Computed properties of Ti3MoN4 (P-6m2)

This crystal was derived from W3MoN4 (P-6m2; itself made from WN by substitution) by replacing W by Ti.

The geometry is from r2SCAN (our DFT code, 500 eV cutoff) under symmetry constraints. Values from the hybrid HSE06 (our DFT code) and PBEsol (our DFT code) follow a separate relaxation.

Computing times, on virtual CPUs of a shared AMD EPYC server
Method | k-points | One run
r2SCAN (our DFT code) | 8×8×14 | 54 s on 1 CPU
PBEsol (our DFT code) | 8×8×14 | 37 s on 1 CPU
LAK (VASP) | 8×8×14 | not given
HSE06 (our DFT code) | 7×7×11 | 97 s on 4 CPUs
HISS+SOC (our DFT code) | 7×7×11 | 4 min on 16 CPUs
One run is the wall time to compute the 8-atom cell from scratch, at fixed geometry with those k-points, plus any analysis of its bands, orbitals and charges, which differs between methods.

The resistivity is only the part that phonons cause in a perfect, ordered crystal, by the Boltzmann equation with harmonic phonons and no thermal expansion. In tests, half of 74 compounds measured 1.1 to 2 times r2SCAN's value, or 1.2 to 2.1 times PBEsol's, in part from their defects. A quarter measured more, carbides often several times as much, and a few about a third less than was computed. The mean over directions is the inverse of the mean conductivity, and is near a polycrystal's value. HSE06 tends to make a metal's bands too wide and its moments too large, so a GGA is often nearer to measurement.

data_Ti3MoN4
_symmetry_space_group_name_H-M 'P-6m2'
_symmetry_Int_Tables_number 187
_cell_length_a 5.746
_cell_length_b 5.746
_cell_length_c 2.725
_cell_angle_alpha 90
_cell_angle_beta 90
_cell_angle_gamma 120
loop_
_atom_site_label
_atom_site_fract_x
_atom_site_fract_y
_atom_site_fract_z
N1 0.6667 0.3333 0
N2 0.1648 0.3297 0
Mo1 0.3333 0.6667 0.5
Ti1 0.3414 0.1707 0.5

Formation energy (eV/atom): r2SCAN gives −1.405, HSE06 gives −1.308, PBEsol gives −1.418
Volume per atom (Å³): r2SCAN gives 9.74, HSE06 gives 9.58, PBEsol gives 9.55
Resistivity from phonons at 300 K (mean over directions), in μΩ cm: r2SCAN gives 49.1, PBEsol gives 41.3
Bulk modulus (GPa): HSE06 gives 318, PBEsol gives 306

It has no band gap in r2SCAN, and the states at the Fermi level are mainly Ti d and Mo d. It has none in HSE06 or HISS+SOC either.

At 0 K, r2SCAN finds no imaginary vibration in a supercell of 160 atoms.